Computed properties of Ge2InGaS5 (P3m1)

This crystal was built from Ge2SbGaTe5 (P3m1; itself made from Ge2Sb2Te5 by substitution) by replacing Sb by In, then replacing Te by S.

The geometry is from rev-vdW-DF2 (Quantum ESPRESSO, 70 Ry cutoff) under symmetry constraints. Single-point runs followed with the hybrid HSE06 (VASP).

Computing times, on virtual CPUs of a shared server
Method | k-points | One run
rev-vdW-DF2 (Quantum ESPRESSO) | 11×11×2 | 3.6 min on 8 CPUs
r2SCAN (VASP) | 11×11×2 | not given
HSE06 (VASP) | 6×6×1 | not given
One run is the wall time to compute the 9-atom cell from scratch, at fixed geometry with those k-points, plus any analysis of its bands, orbitals and charges, which differs between methods.

A machine-learned potential finds that this structure, once disturbed, distorts and gains at least 30 meV per atom. The HSE06 k-mesh misses a band edge, which was reached by a step of 0.22 eV along the rev-vdW-DF2 bands. The formation energy's elemental references include the S8 molecule.

The crystal is trigonal (P3m1). Its primitive cell in POSCAR format:
Ge2InGaS5
1.0
1.8744 3.2465 0
-3.7487 0 0
0 0 15.0666
Ga Ge In S
1 2 1 5
Direct
0 0 0.3228
0.3333 0.6667 0.8998
0.6667 0.3333 0.1096
0 0 0.6759
0 0 0.0035
0.6667 0.3333 0.7955
0.3333 0.6667 0.2092
0.3333 0.6667 0.5904
0.6667 0.3333 0.3933

In has 6 S at 2.52 to 2.82 Å; Ga has 6 S at 2.41 to 2.76 Å; Ge has 6 S at 2.63 to 2.69 Å.

Property | Method and value
Band gap (eV) | rev-vdW-DF2 gives 0.00, HSE06 gives 0.33
Formation energy (eV/atom) | rev-vdW-DF2 gives −0.489
Volume per atom (Å³) | rev-vdW-DF2 gives 20.37

It has no band gap in rev-vdW-DF2.